Computed properties of FeNi2Cu (R3m)

This crystal was built from CoNi2Cu (R3m; itself made from Ni by substitution) by replacing Co by Fe.

Method
The geometry is from PBEsol (VASP, 500 eV cutoff) under symmetry constraints. Values from the machine-learned potential MACE-MPA-0 follow a separate relaxation.

Computing times, on virtual CPUs of a shared server
Method | k-points | One run
PBEsol (VASP) | 16×16×16 | 3.2 min on 6 CPUs
MACE-MPA-0 | n/a | under 1 s on 1 CPU
One run is the wall time to compute the 4-atom cell from scratch, at fixed geometry with those k-points, plus any analysis of its bands, orbitals and charges, which differs between methods.

The plasma energy is the unscreened one, from the bands' slopes on the Fermi surface, which was sampled on a fine grid of its own, and not on the k-mesh. It is not the plasmon's energy, which is shifted by transitions between bands. Among metals that have been measured, Drude fits to optical data mostly come within 10% of such values for simple and noble metals. They are up to about 40% lower for transition metals and their compounds, and lower still for strongly correlated ones. The mean over directions is a root mean square. Bulk FeNi2Cu was computed with parallel spins. At its relaxed geometry under PBEsol, one antiparallel start ends about 55 meV per magnetic atom higher, and no other order was tried.

Structure
{"space_group": "R3m (No. 160, hexagonal axes)", "abc_angstrom": [2.467, 2.467, 24.499], "angles": [90, 90, 120], "sites": [["Fe", "3a", 0, 0, 0.752], ["Ni", "3a", 0, 0, 0.5], ["Ni", "3a", 0, 0, 0.2489], ["Cu", "3a", 0, 0, 0.9991]]}

Properties
Property | Method and value
Formation energy (eV/atom) | PBEsol gives 0.038, MACE-MPA-0 gives 0.042
Spin moment per atom (μB) | PBEsol gives 0.83
Volume per atom (Å³) | PBEsol gives 10.76, MACE-MPA-0 gives 11.48
Drude plasma energy (mean over directions), in eV | PBEsol gives 5.46

It has no band gap in PBEsol, and the states at the Fermi level are mainly Ni d and Fe d.

Stability
At 0 K, MACE-MPA-0 finds no imaginary vibration in a supercell of 64 atoms. In PBEsol it is unstable against its elements.